Relaxed structures: Ca2MgPt4Ge3

In Ca2MgPt4Ge3, one Pt atom in 12 (site 2 of 3) was replaced by Ni, Cu or Au. All runs used one cell of 30 atoms, in which the atoms and the lattice relaxed.

Ca2MgPt4Ge3 (C222), relaxed in r2SCAN:
{"group": "C222", "cell": {"a": 5.791, "b": 6.082, "c": 10.729}, "sites": [["Ca", "4k", 0.25, 0.25, 0.7442], ["Ge", "2b", 0, 0.5, 0], ["Ge", "4k", 0.25, 0.25, 0.3691], ["Mg", "2a", 0, 0, 0], ["Pt", "2c", 0, 0.5, 0.5], ["Pt", "2d", 0, 0, 0.5], ["Pt", "4k", 0.25, 0.25, 0.1423]]}

Ca2MgPt4Ge3 (C222), relaxed in PBEsol:
{"group": "C222", "cell": {"a": 5.756, "b": 5.985, "c": 10.802}, "sites": [["Ca", "4k", 0.25, 0.25, 0.7443], ["Ge", "2b", 0, 0.5, 0], ["Ge", "4k", 0.25, 0.25, 0.368], ["Mg", "2a", 0, 0, 0], ["Pt", "2c", 0, 0.5, 0.5], ["Pt", "2d", 0, 0, 0.5], ["Pt", "4k", 0.25, 0.25, 0.1435]]}

Ni substituting for Pt (site 2 of 3) in Ca2MgPt4Ge3 (C222), 1 in 12, relaxed in r2SCAN:
{"group": "C222", "cell": {"a": 5.89, "b": 17.801, "c": 10.698}, "sites": [["Ca", "4k", 0.25, 0.25, 0.7429], ["Ca", "8l", 0.2443, 0.4164, 0.2587], ["Ge", "2b", 0, 0.5, 0], ["Ge", "4g", 0, 0.1658, 0], ["Ge", "4k", 0.25, 0.25, 0.3675], ["Ge", "8l", 0.2301, 0.0795, 0.6252], ["Mg", "2a", 0, 0, 0], ["Mg", "4g", 0, 0.3351, 0], ["Ni", "2d", 0, 0, 0.5], ["Pt", "2c", 0, 0.5, 0.5], ["Pt", "4h", 0, 0.1712, 0.5], ["Pt", "4h", 0, 0.3378, 0.5], ["Pt", "4k", 0.25, 0.25, 0.1403], ["Pt", "8l", 0.25, 0.4179, 0.8543]]}

Ni substituting for Pt (site 2 of 3) in Ca2MgPt4Ge3 (C222), 1 in 12, relaxed in PBEsol:
{"group": "C222", "cell": {"a": 5.793, "b": 17.681, "c": 10.778}, "sites": [["Ca", "4k", 0.25, 0.25, 0.7424], ["Ca", "8l", 0.2437, 0.4163, 0.2582], ["Ge", "2b", 0, 0.5, 0], ["Ge", "4g", 0, 0.1661, 0], ["Ge", "4k", 0.25, 0.25, 0.3673], ["Ge", "8l", 0.231, 0.0788, 0.6271], ["Mg", "2a", 0, 0, 0], ["Mg", "4g", 0, 0.3346, 0], ["Ni", "2d", 0, 0, 0.5], ["Pt", "2c", 0, 0.5, 0.5], ["Pt", "4h", 0, 0.1697, 0.5], ["Pt", "4h", 0, 0.3372, 0.5], ["Pt", "4k", 0.25, 0.25, 0.1425], ["Pt", "8l", 0.2495, 0.0825, 0.8537]]}

Cu substituting for Pt (site 2 of 3) in Ca2MgPt4Ge3 (C222), 1 in 12, relaxed in r2SCAN:
{"group": "C222", "cell": {"a": 5.924, "b": 17.827, "c": 10.684}, "sites": [["Ca", "4k", 0.25, 0.25, 0.7424], ["Ca", "8l", 0.2478, 0.4165, 0.2583], ["Cu", "2d", 0, 0, 0.5], ["Ge", "2b", 0, 0.5, 0], ["Ge", "4g", 0, 0.1663, 0], ["Ge", "4k", 0.25, 0.25, 0.3691], ["Ge", "8l", 0.239, 0.0814, 0.628], ["Mg", "2a", 0, 0, 0], ["Mg", "4g", 0, 0.3339, 0], ["Pt", "2c", 0, 0.5, 0.5], ["Pt", "4h", 0, 0.1699, 0.5], ["Pt", "4h", 0, 0.3372, 0.5], ["Pt", "4k", 0.25, 0.25, 0.1413], ["Pt", "8l", 0.2488, 0.4172, 0.8568]]}

Cu substituting for Pt (site 2 of 3) in Ca2MgPt4Ge3 (C222), 1 in 12, relaxed in PBEsol:
{"group": "C222", "cell": {"a": 5.842, "b": 17.705, "c": 10.742}, "sites": [["Ca", "4k", 0.25, 0.25, 0.7424], ["Ca", "8l", 0.2472, 0.4165, 0.2584], ["Cu", "2d", 0, 0, 0.5], ["Ge", "2b", 0, 0.5, 0], ["Ge", "4g", 0, 0.1663, 0], ["Ge", "4k", 0.25, 0.25, 0.3679], ["Ge", "8l", 0.2383, 0.0811, 0.6287], ["Mg", "2a", 0, 0, 0], ["Mg", "4g", 0, 0.334, 0], ["Pt", "2c", 0, 0.5, 0.5], ["Pt", "4h", 0, 0.1699, 0.5], ["Pt", "4h", 0, 0.3369, 0.5], ["Pt", "4k", 0.25, 0.25, 0.1422], ["Pt", "8l", 0.249, 0.4172, 0.8556]]}

Au substituting for Pt (site 2 of 3) in Ca2MgPt4Ge3 (C222), 1 in 12, relaxed in r2SCAN:
{"group": "C222", "cell": {"a": 5.988, "b": 18.049, "c": 10.603}, "sites": [["Au", "2d", 0, 0, 0.5], ["Ca", "4k", 0.25, 0.25, 0.7457], ["Ca", "8l", 0.2488, 0.0835, 0.2572], ["Ge", "2b", 0, 0.5, 0], ["Ge", "4g", 0, 0.1661, 0], ["Ge", "4k", 0.25, 0.25, 0.3675], ["Ge", "8l", 0.2489, 0.4136, 0.6305], ["Mg", "2a", 0, 0, 0], ["Mg", "4g", 0, 0.3342, 0], ["Pt", "2c", 0, 0.5, 0.5], ["Pt", "4h", 0, 0.1719, 0.5], ["Pt", "4h", 0, 0.3351, 0.5], ["Pt", "4k", 0.25, 0.25, 0.1383], ["Pt", "8l", 0.2484, 0.4174, 0.8591]]}

Au substituting for Pt (site 2 of 3) in Ca2MgPt4Ge3 (C222), 1 in 12, relaxed in PBEsol:
{"group": "C222", "cell": {"a": 5.911, "b": 17.916, "c": 10.661}, "sites": [["Au", "2d", 0, 0, 0.5], ["Ca", "4k", 0.25, 0.25, 0.7455], ["Ca", "8l", 0.2488, 0.0835, 0.2569], ["Ge", "2b", 0, 0.5, 0], ["Ge", "4g", 0, 0.1662, 0], ["Ge", "4k", 0.25, 0.25, 0.367], ["Ge", "8l", 0.2483, 0.414, 0.6313], ["Mg", "2a", 0, 0, 0], ["Mg", "4g", 0, 0.334, 0], ["Pt", "2c", 0, 0.5, 0.5], ["Pt", "4h", 0, 0.1711, 0.5], ["Pt", "4h", 0, 0.3346, 0.5], ["Pt", "4k", 0.25, 0.25, 0.1398], ["Pt", "8l", 0.2485, 0.4173, 0.8581]]}
